Mg5Au3 (Cmmm)

The starting structure is a calculated one from the Alexandria database (agm003261056).

We optimised the atoms and lattice with plane-wave r2SCAN in VASP, keeping the symmetry. For comparison we relaxed it with the machine-learned potential PET-MAD-S 1.6 and optPBE-vdW (VASP).

Computing times, on virtual CPUs of a shared Intel Xeon server
Method | k-points | One run
r2SCAN (VASP) | 7×7×8 | not given
r2SCAN (GPAW) | 7×7×8 | 2.9 min on 8 CPUs
optPBE-vdW (VASP) | 7×7×8 | not given
LAK (VASP) | 7×7×8 | not given
HSE06 (VASP) | 6×6×8 | not given
HSE12s (VASP) | 6×6×8 | not given
PET-MAD-S 1.6 | n/a | under 1 s on 1 CPU
One run is the wall time to compute the 8-atom cell from scratch, at fixed geometry with those k-points, plus any analysis of its bands, orbitals and charges, which differs between methods. HSE06 (VASP) takes its exact exchange from every second k-point along each axis.

optPBE-vdW is a nonlocal van der Waals functional whose exchange was fitted to molecular dimers. The density of states is a broadened average over interpolated bands, and can be 20% or more from the value at the Fermi level itself.

The crystal is orthorhombic (Cmmm). Its primitive cell in extended XYZ format, in Å:
8
Lattice="3.4204 -4.6841 0 3.4204 4.6841 0 0 0 4.5441" pbc="T T T"
Mg 0 0 0
Mg 1.71 2.342 0
Mg 1.71 -2.342 0
Mg 1.931 0 2.272
Mg 4.91 0 2.272
Au 3.42 0 0
Au 3.42 -2.707 2.272
Au 3.42 2.707 2.272

At 0 K, PET-MAD-S 1.6 finds a vibration that is very soft or unstable.

Property | r2SCAN | PET-MAD-S 1.6 | optPBE-vdW
Formation energy (eV/atom) | −0.519 | −0.502 | −0.532
Volume per atom (Å³) | 18.20 | 18.37 | 18.92
Bulk modulus (GPa) | n/a | 66 | n/a
Density of states at E_F (states/eV per atom) | 0.27 | n/a | 0.29

It has no band gap in r2SCAN. It has none in HSE06 or HSE12s either. The force field EAM has no result, as it relaxes the crystal to another structure.